Crystal record: Hf2SeTe3 (P-3m1)

The starting structure is a calculated one from the Alexandria database (agm005839762).

How was it computed?
Structure relaxed by r2SCAN+D3(BJ) in the program VASP. Relaxed separately: rev-vdW-DF2 (Quantum ESPRESSO) and the machine-learned potential MACE-MPA-0+D3(BJ).

Computing times, on virtual CPUs of a shared Intel Xeon server
Method | k-points | One run
r2SCAN+D3(BJ) (VASP) | 4×4×4 | not given
r2SCAN+D3(BJ) (GPAW) | 4×4×4 | 18 min on 6 CPUs
rev-vdW-DF2 (Quantum ESPRESSO) | 4×4×4 | not given
r2SCAN (VASP) | 4×4×4 | not given
HSE06+D3(BJ) (VASP) | 2×2×2 | not given
MACE-MPA-0+D3(BJ) | n/a | under 1 s on 1 CPU
One run is the wall time to compute the 12-atom cell from scratch, at fixed geometry with those k-points, plus any analysis of its bands, orbitals and charges, which differs between methods.

Where are the atoms?
The crystal is trigonal (P-3m1). Its primitive cell in POSCAR format:
Hf2SeTe3
1.0
7.8158 0 0
-3.9079 6.7687 0
0 0 6.7
Se Te Hf
2 6 4
Direct
0.6667 0.3333 0.7832
0.3333 0.6667 0.2168
0.3332 0.1666 0.2652
0.6668 0.8334 0.7348
0.8334 0.1666 0.2652
0.1666 0.8334 0.7348
0.8334 0.6668 0.2652
0.1666 0.3332 0.7348
0 0 0
0.5 0.5 0
0.5 0 0
0 0.5 0

What does the calculation predict?
Property | Method and value
Formation energy (eV/atom) | r2SCAN+D3(BJ) gives −1.117, rev-vdW-DF2 gives −0.958, MACE-MPA-0+D3(BJ) gives −0.948
Volume per atom (Å³) | r2SCAN+D3(BJ) gives 29.54, rev-vdW-DF2 gives 29.23, MACE-MPA-0+D3(BJ) gives 28.13
Bulk modulus (GPa) | r2SCAN+D3(BJ) gives 27, rev-vdW-DF2 gives 26, MACE-MPA-0+D3(BJ) gives 28
Shear modulus (GPa) | r2SCAN+D3(BJ) gives 20, rev-vdW-DF2 gives 20, MACE-MPA-0+D3(BJ) gives 23

It has no band gap in r2SCAN+D3(BJ). The hybrid ωB97X in the program VASP has no result, as it ends with partly filled bands, in which exact exchange at long range can trap a run.

What is known of its stability?
At 0 K, MACE-MPA-0+D3(BJ) finds no imaginary vibration in a supercell of 24 atoms.